Relaxed structures: CdAl2Te4

A uniaxial stress strained CdAl2Te4 along [100]. Positive strain is tensile. The atoms and the rest of the lattice relaxed, so that the only stress is the imposed one.

CdAl2Te4 (I-4), -2% uniaxial strain along [100], relaxed in PBE (Quantum ESPRESSO):
{"group": "C2", "cell": {"a": 8.812, "b": 12.042, "c": 6.158, "beta": 134.3}, "sites": [["Al", "2a", 0, 0.5009, 0], ["Al", "2b", 0, 0.2496, 0.5], ["Cd", "2a", 0, 0.9989, 0], ["Te", "4c", 0.2263, 0.638, 0.9798], ["Te", "4c", 0.2435, 0.3623, 0.4676]]}

CdAl2Te4 (I-4), -1% uniaxial strain along [100], relaxed in PBE (Quantum ESPRESSO):
{"group": "C2", "cell": {"a": 8.848, "b": 11.989, "c": 6.221, "beta": 134.66}, "sites": [["Al", "2a", 0, 0.5004, 0], ["Al", "2b", 0, 0.2498, 0.5], ["Cd", "2a", 0, 0.9995, 0], ["Te", "4c", 0.2263, 0.6379, 0.9813], ["Te", "4c", 0.2435, 0.3622, 0.4688]]}

CdAl2Te4 (I-4), +1% uniaxial strain along [100], relaxed in PBE (Quantum ESPRESSO):
{"group": "C2", "cell": {"a": 8.923, "b": 11.887, "c": 6.274, "beta": 134.67}, "sites": [["Al", "2a", 0, 0.4996, 0], ["Al", "2b", 0, 0.7502, 0.5], ["Cd", "2a", 0, 0.0005, 0], ["Te", "4c", 0.2277, 0.3621, 0.9843], ["Te", "4c", 0.2419, 0.6377, 0.4686]]}

CdAl2Te4 (I-4), +2% uniaxial strain along [100], relaxed in PBE (Quantum ESPRESSO):
{"group": "C2", "cell": {"a": 8.962, "b": 11.836, "c": 6.265, "beta": 134.34}, "sites": [["Al", "2a", 0, 0.4991, 0], ["Al", "2b", 0, 0.7504, 0.5], ["Cd", "2a", 0, 0.0011, 0], ["Te", "4c", 0.2289, 0.3621, 0.9856], ["Te", "4c", 0.2403, 0.6376, 0.4672]]}

CdAl2Te4 (I-4), +2% uniaxial strain along [100], other dimensions held, relaxed in PBE (Quantum ESPRESSO):
{"group": "C2", "cell": {"a": 8.975, "b": 11.943, "c": 6.283, "beta": 134.43}, "sites": [["Al", "2a", 0, 0.5008, 0], ["Al", "2b", 0, 0.2497, 0.5], ["Cd", "2a", 0, 0.9991, 0], ["Te", "4c", 0.2297, 0.6372, 0.4717], ["Te", "4c", 0.2394, 0.3631, 0.0114]]}
